Relaxed structures: Bi2S2Se

Films of Bi2S2Se were cut with (010) or (100) faces. Each has the bulk's composition, and bare surfaces. Indices refer to the conventional cell of the ordered crystal (Immm). The in-plane lattice was held at the bulk's, and all atoms relaxed.

Bi2S2Se (Immm), relaxed in HSE06:
{"group": "Immm", "cell": {"a": 4.096, "b": 5.529, "c": 13.253}, "sites": [["Bi", "4j", 0, 0.5, 0.3415], ["S", "4i", 0, 0, 0.301], ["Se", "2a", 0, 0, 0]]}

The (010) surface of Bi2S2Se (Immm), 13.8 Å film, relaxed in HSE06:
25
Lattice="13.2616 0 0 0 4.0948 0 0 0 24.0631" pbc="T T F"
S 2.663 2.047 6.513
S 10.599 2.047 6.513
Bi 4.495 0 6.688
Bi 8.766 0 6.688
Se 6.631 2.047 6.734
Se 0 0 8.695
Bi 2.063 2.047 9.098
Bi 11.198 2.047 9.098
S 4.002 0 9.238
S 9.259 0 9.238
Bi 4.516 0 12.032
Bi 8.746 0 12.032
S 2.678 2.047 12.032
Se 6.631 2.047 12.032
S 10.584 2.047 12.032
S 4.002 0 14.825
S 9.259 0 14.825
Bi 2.063 2.047 14.965
Bi 11.198 2.047 14.965
Se 0 0 15.368
Se 6.631 2.047 17.33
Bi 4.495 0 17.376
Bi 8.766 0 17.376
S 2.663 2.047 17.55
S 10.599 2.047 17.55

The (010) surface of Bi2S2Se (Immm), 13.8 Å film, relaxed in PBEsol:
25
Lattice="13.0849 0 0 0 4.0653 0 0 0 24.0631" pbc="T T F"
S 2.574 2.033 6.522
S 10.51 2.033 6.522
Bi 4.418 0 6.681
Bi 8.667 0 6.681
Se 6.542 2.033 6.7
Se 0 0 8.538
Bi 2.031 2.033 9.13
Bi 11.054 2.033 9.13
S 3.982 0 9.258
S 9.103 0 9.258
Bi 4.44 0 12.032
Bi 8.645 0 12.032
S 2.575 2.033 12.032
Se 6.542 2.033 12.032
S 10.51 2.033 12.032
S 3.982 0 14.805
S 9.103 0 14.805
Bi 2.031 2.033 14.934
Bi 11.054 2.033 14.934
Se 0 0 15.525
Bi 4.418 0 17.382
Bi 8.667 0 17.382
Se 6.542 2.033 17.364
S 2.574 2.033 17.541
S 10.51 2.033 17.541

The (010) surface of Bi2S2Se (Immm), 13.8 Å film, relaxed in r2SCAN:
25
Lattice="13.2 0 0 0 4.1019 0 0 0 24.0631" pbc="T T F"
S 2.618 2.051 6.488
S 10.582 2.051 6.488
Bi 4.462 0 6.645
Bi 8.738 0 6.645
Se 6.6 2.051 6.714
Se 0 0 8.727
Bi 2.067 2.051 9.103
Bi 11.133 2.051 9.103
S 4.024 0 9.225
S 9.176 0 9.225
Bi 4.485 0 12.032
Bi 8.715 0 12.032
S 2.626 2.051 12.032
Se 6.6 2.051 12.032
S 10.574 2.051 12.032
S 4.024 0 14.838
S 9.176 0 14.838
Bi 2.067 2.051 14.96
Bi 11.133 2.051 14.96
Se 0 0 15.336
Se 6.6 2.051 17.349
Bi 4.462 0 17.418
Bi 8.738 0 17.418
S 2.618 2.051 17.575
S 10.582 2.051 17.575

The (100) surface of Bi2S2Se (Immm), 12.2 Å film, relaxed in HSE06:
30
Lattice="5.5292 0 0 0 13.2616 0 0 0 23.1724" pbc="T T F"
S 2.765 2.713 6.21
Se 2.765 6.631 6.235
S 2.765 10.548 6.21
Bi 0 2.128 6.417
Bi 0 11.134 6.417
Bi 2.765 4.59 7.968
Bi 2.765 8.671 7.968
Se 0 0 8.107
S 0 3.907 8.167
S 0 9.354 8.167
Se 2.765 6.631 10.568
S 2.765 2.637 10.703
S 2.765 10.624 10.703
Bi 0 2.076 10.802
Bi 0 11.185 10.802
Bi 2.765 4.554 12.37
Bi 2.765 8.707 12.37
S 0 3.993 12.47
S 0 9.268 12.47
Se 0 0 12.605
S 2.765 2.723 15.006
S 2.765 10.538 15.006
Se 2.765 6.631 15.065
Bi 0 2.041 15.205
Bi 0 11.221 15.205
Bi 2.765 4.503 16.755
Bi 2.765 8.759 16.755
Se 0 0 16.938
S 0 3.917 16.962
S 0 9.344 16.962

The (100) surface of Bi2S2Se (Immm), 12.2 Å film, relaxed in PBEsol:
30
Lattice="5.5296 0 0 0 13.0849 0 0 0 23.1724" pbc="T T F"
Se 2.765 6.542 6.345
S 2.765 2.615 6.356
S 2.765 10.469 6.356
Bi 0 2.102 6.612
Bi 0 10.983 6.612
Bi 2.765 4.534 8.122
Bi 2.765 8.551 8.122
Se 0 0 8.36
S 0 3.908 8.358
S 0 9.177 8.358
Se 2.765 6.542 10.519
S 2.765 2.551 10.667
S 2.765 10.534 10.667
Bi 0 2.07 10.801
Bi 0 11.015 10.801
Bi 2.765 4.473 12.371
Bi 2.765 8.612 12.371
S 0 3.992 12.506
S 0 9.093 12.506
Se 0 0 12.654
S 2.765 2.635 14.814
Se 2.765 6.542 14.813
S 2.765 10.45 14.814
Bi 0 2.009 15.051
Bi 0 11.076 15.051
Bi 2.765 4.44 16.56
Bi 2.765 8.645 16.56
Se 0 0 16.828
S 0 3.927 16.817
S 0 9.158 16.817

The (100) surface of Bi2S2Se (Immm), 12.2 Å film, relaxed in r2SCAN:
30
Lattice="5.5651 0 0 0 13.2 0 0 0 23.1724" pbc="T T F"
S 2.783 2.661 6.241
Se 2.783 6.6 6.237
S 2.783 10.539 6.241
Bi 0 2.119 6.465
Bi 0 11.081 6.465
Bi 2.783 4.568 7.993
Bi 2.783 8.632 7.993
Se 0 0 8.184
S 0 3.919 8.214
S 0 9.28 8.214
Se 2.783 6.6 10.541
S 2.783 2.59 10.683
S 2.783 10.61 10.683
Bi 0 2.08 10.808
Bi 0 11.12 10.808
Bi 2.783 4.52 12.364
Bi 2.783 8.68 12.364
S 0 4.01 12.489
S 0 9.19 12.489
Se 0 0 12.632
S 2.783 2.68 14.958
Se 2.783 6.6 14.988
S 2.783 10.519 14.958
Bi 0 2.032 15.179
Bi 0 11.168 15.179
Bi 2.783 4.481 16.707
Bi 2.783 8.719 16.707
Se 0 0 16.936
S 0 3.939 16.931
S 0 9.261 16.931
